La4Mg3Zn (Im-3m)

This crystal was built from LaZn (Pm-3m) by replacing 75% of the Zn by Mg in an ordered pattern.

Structure relaxed by PBE in a DFT program. Relaxed separately: the machine-learned potential PET-MAD-S 1.6.

Computing times, on virtual CPUs of a shared Intel Xeon (Granite Rapids) server
Method | k-points | One run
PBE | 7×7×7 | 50 s on 1 CPU
r2SCAN | 7×7×7 | 50 s on 1 CPU
PET-MAD-S 1.6 | n/a | under 1 s on 1 CPU
One run is the wall time to compute the 8-atom cell from scratch, at fixed geometry with those k-points, plus any analysis of its bands, orbitals and charges, which differs between methods.

The density of states is a broadened average over interpolated bands, and can be 20% or more from the value at the Fermi level itself.

Property | Method and value
Formation energy (eV/atom) | PBE gives −0.147, PET-MAD-S 1.6 gives −0.153
Volume per atom (Å³) | PBE gives 29.95, PET-MAD-S 1.6 gives 30.33
Bulk modulus (GPa) | PBE gives 36, PET-MAD-S 1.6 gives 34
Density of states within 0.4 eV of E_F (states/eV per atom) | PBE gives 1.02
Shear modulus (GPa) | PBE gives 22, PET-MAD-S 1.6 gives 15
Debye temperature from elasticity (K) | PBE gives 225, PET-MAD-S 1.6 gives 191

It has no band gap in PBE, and the states at the Fermi level are mainly La d.

At 0 K, PBE finds no imaginary vibration at the zone centre. Its PBE energy of mixing from LaZn and LaMg in the Pm-3m structure is +20 meV/atom.

The crystal is cubic (Im-3m). Its primitive cell in JSON:
{"lattice_angstrom": [[3.9127, 3.9127, 3.9127], [-3.9127, 3.9127, -3.9127], [-3.9127, -3.9127, 3.9127]], "species": ["Mg", "Mg", "Mg", "Zn", "La", "La", "La", "La"], "fractional": [[0.5, 0.0, 0.0], [0.5, 0.5, 0.5], [0.0, 0.0, 0.5], [0.0, 0.5, 0.0], [0.0, 0.0, 0.0], [0.0, 0.5, 0.5], [0.5, 0.0, 0.5], [0.5, 0.5, 0.0]]}